Relaxed structures: LaIn4AgS8

In LaIn4AgS8, every In atom was replaced by Al, Lu or Bi. Each began in the structure of LaIn4AgS8, and the atoms and the lattice relaxed within its symmetry.

LaIn4AgS8 (R3m), relaxed in LC-ωPBE:
{"group": "R3m", "cell": {"a": 7.672, "c": 19.332}, "sites": [["Ag", "3a", 0, 0, 0.9933], ["In", "3a", 0, 0, 0.2479], ["In", "9b", 0.1744, 0.3488, 0.4564], ["La", "3a", 0, 0, 0.6316], ["S", "3a", 0, 0, 0.3817], ["S", "3a", 0, 0, 0.8649], ["S", "9b", 0.0048, 0.5024, 0.3876], ["S", "9b", 0.1719, 0.3438, 0.1996]]}

LaAl4AgS8 (R3m), relaxed in PBEsol:
{"group": "R3m", "cell": {"a": 6.982, "c": 19.944}, "sites": [["Ag", "3a", 0, 0, 0.98], ["Al", "3a", 0, 0, 0.1421], ["Al", "9b", 0.0148, 0.5074, 0.1352], ["La", "3a", 0, 0, 0.6384], ["S", "3a", 0, 0, 0.4016], ["S", "3a", 0, 0, 0.8608], ["S", "9b", 0.0024, 0.5012, 0.872], ["S", "9b", 0.1712, 0.3424, 0.7352]]}

LaAl4AgS8 (R3m), relaxed in LC-ωPBE:
{"group": "R3m", "cell": {"a": 6.956, "c": 20.113}, "sites": [["Ag", "3a", 0, 0, 0.9798], ["Al", "3a", 0, 0, 0.1422], ["Al", "9b", 0.0132, 0.5066, 0.1352], ["La", "3a", 0, 0, 0.6381], ["S", "3a", 0, 0, 0.4033], ["S", "3a", 0, 0, 0.8605], ["S", "9b", 0.0015, 0.5008, 0.8703], ["S", "9b", 0.1703, 0.3406, 0.7366]]}

LaAl4AgS8 (R3m), relaxed in HSE06:
{"group": "R3m", "cell": {"a": 7.013, "c": 20.184}, "sites": [["Ag", "3a", 0, 0, 0.9794], ["Al", "3a", 0, 0, 0.1424], ["Al", "9b", 0.0137, 0.5068, 0.1352], ["La", "3a", 0, 0, 0.6384], ["S", "3a", 0, 0, 0.4033], ["S", "3a", 0, 0, 0.86], ["S", "9b", 0.0011, 0.5005, 0.8706], ["S", "9b", 0.1703, 0.3406, 0.7364]]}

LaLu4AgS8 (R3m), relaxed in PBEsol:
{"group": "R3m", "cell": {"a": 7.756, "c": 19.778}, "sites": [["Ag", "3a", 0, 0, 0.996], ["La", "3a", 0, 0, 0.6282], ["Lu", "3a", 0, 0, 0.253], ["Lu", "9b", 0.1726, 0.3453, 0.4571], ["S", "3a", 0, 0, 0.3843], ["S", "3a", 0, 0, 0.8674], ["S", "9b", 0.0099, 0.505, 0.3833], ["S", "9b", 0.1717, 0.3434, 0.2]]}

LaLu4AgS8 (R3m), relaxed in LC-ωPBE:
{"group": "R3m", "cell": {"a": 7.855, "c": 19.939}, "sites": [["Ag", "3a", 0, 0, 0.9962], ["La", "3a", 0, 0, 0.6287], ["Lu", "3a", 0, 0, 0.2517], ["Lu", "9b", 0.1724, 0.3448, 0.4571], ["S", "3a", 0, 0, 0.3836], ["S", "3a", 0, 0, 0.866], ["S", "9b", 0.0139, 0.507, 0.3837], ["S", "9b", 0.1726, 0.3452, 0.2005]]}

LaLu4AgS8 (R3m), relaxed in HSE06:
{"group": "R3m", "cell": {"a": 7.896, "c": 20.0}, "sites": [["Ag", "3a", 0, 0, 0.997], ["La", "3a", 0, 0, 0.6286], ["Lu", "3a", 0, 0, 0.2515], ["Lu", "9b", 0.1726, 0.3451, 0.4571], ["S", "3a", 0, 0, 0.3834], ["S", "3a", 0, 0, 0.8658], ["S", "9b", 0.0148, 0.5074, 0.3836], ["S", "9b", 0.1724, 0.3449, 0.2006]]}

LaBi4AgS8 (R3m), relaxed in PBEsol:
{"group": "R3m", "cell": {"a": 8.05, "c": 21.091}, "sites": [["Ag", "3a", 0, 0, 0.0447], ["Bi", "3a", 0, 0, 0.2503], ["Bi", "9b", 0.1728, 0.3455, 0.453], ["La", "3a", 0, 0, 0.624], ["S", "3a", 0, 0, 0.3774], ["S", "3a", 0, 0, 0.8603], ["S", "9b", 0.0173, 0.5087, 0.3765], ["S", "9b", 0.1767, 0.3533, 0.2017]]}

LaBi4AgS8 (R3m), relaxed in LC-ωPBE:
{"group": "R3m", "cell": {"a": 8.057, "c": 21.276}, "sites": [["Ag", "3a", 0, 0, 0.0453], ["Bi", "3a", 0, 0, 0.2512], ["Bi", "9b", 0.174, 0.348, 0.4521], ["La", "3a", 0, 0, 0.6209], ["S", "3a", 0, 0, 0.379], ["S", "3a", 0, 0, 0.8562], ["S", "9b", 0.0246, 0.5123, 0.3785], ["S", "9b", 0.1732, 0.3465, 0.2018]]}

LaBi4AgS8 (R3m), relaxed in HSE06:
{"group": "R3m", "cell": {"a": 8.135, "c": 21.272}, "sites": [["Ag", "3a", 0, 0, 0.0423], ["Bi", "3a", 0, 0, 0.2508], ["Bi", "9b", 0.1733, 0.3467, 0.4529], ["La", "3a", 0, 0, 0.6226], ["S", "3a", 0, 0, 0.3776], ["S", "3a", 0, 0, 0.8579], ["S", "9b", 0.0229, 0.5115, 0.378], ["S", "9b", 0.1751, 0.3502, 0.2021]]}

LaBi4AgS8 (R3m), held on the lattice of LaIn4AgS8, relaxed in r2SCAN:
{"group": "R3m", "cell": {"a": 7.791, "c": 19.502}, "sites": [["Ag", "3a", 0, 0, 0.001], ["Bi", "3a", 0, 0, 0.2542], ["Bi", "9b", 0.1747, 0.3495, 0.4565], ["La", "3a", 0, 0, 0.6263], ["S", "3a", 0, 0, 0.3865], ["S", "3a", 0, 0, 0.8761], ["S", "9b", 0.0041, 0.502, 0.3765], ["S", "9b", 0.1732, 0.3465, 0.2023]]}

LaBi4AgS8 (R3m), held on the lattice of LaIn4AgS8, relaxed in PBEsol:
{"group": "R3m", "cell": {"a": 7.747, "c": 19.242}, "sites": [["Ag", "3a", 0, 0, 0.0057], ["Bi", "3a", 0, 0, 0.2553], ["Bi", "9b", 0.1765, 0.353, 0.4567], ["La", "3a", 0, 0, 0.6244], ["S", "3a", 0, 0, 0.3885], ["S", "3a", 0, 0, 0.8796], ["S", "9b", 0.0052, 0.5026, 0.3743], ["S", "9b", 0.1726, 0.3452, 0.2011]]}

LaBi4AgS8 (R3m), held on the lattice of LaIn4AgS8, relaxed in LC-ωPBE:
{"group": "R3m", "cell": {"a": 7.672, "c": 19.334}, "sites": [["Ag", "3a", 0, 0, 0.0015], ["Bi", "3a", 0, 0, 0.257], ["Bi", "9b", 0.1756, 0.3512, 0.4566], ["La", "3a", 0, 0, 0.6233], ["S", "3a", 0, 0, 0.3907], ["S", "3a", 0, 0, 0.8759], ["S", "9b", 0.0085, 0.5043, 0.3764], ["S", "9b", 0.1696, 0.3391, 0.2009]]}

LaBi4AgS8 (R3m), held on the lattice of LaIn4AgS8, relaxed in HSE06:
{"group": "R3m", "cell": {"a": 7.789, "c": 19.482}, "sites": [["Ag", "3a", 0, 0, 0.0004], ["Bi", "3a", 0, 0, 0.2536], ["Bi", "9b", 0.1743, 0.3485, 0.4565], ["La", "3a", 0, 0, 0.6266], ["S", "3a", 0, 0, 0.3858], ["S", "3a", 0, 0, 0.8747], ["S", "9b", 0.0057, 0.5029, 0.3773], ["S", "9b", 0.1736, 0.3473, 0.2026]]}
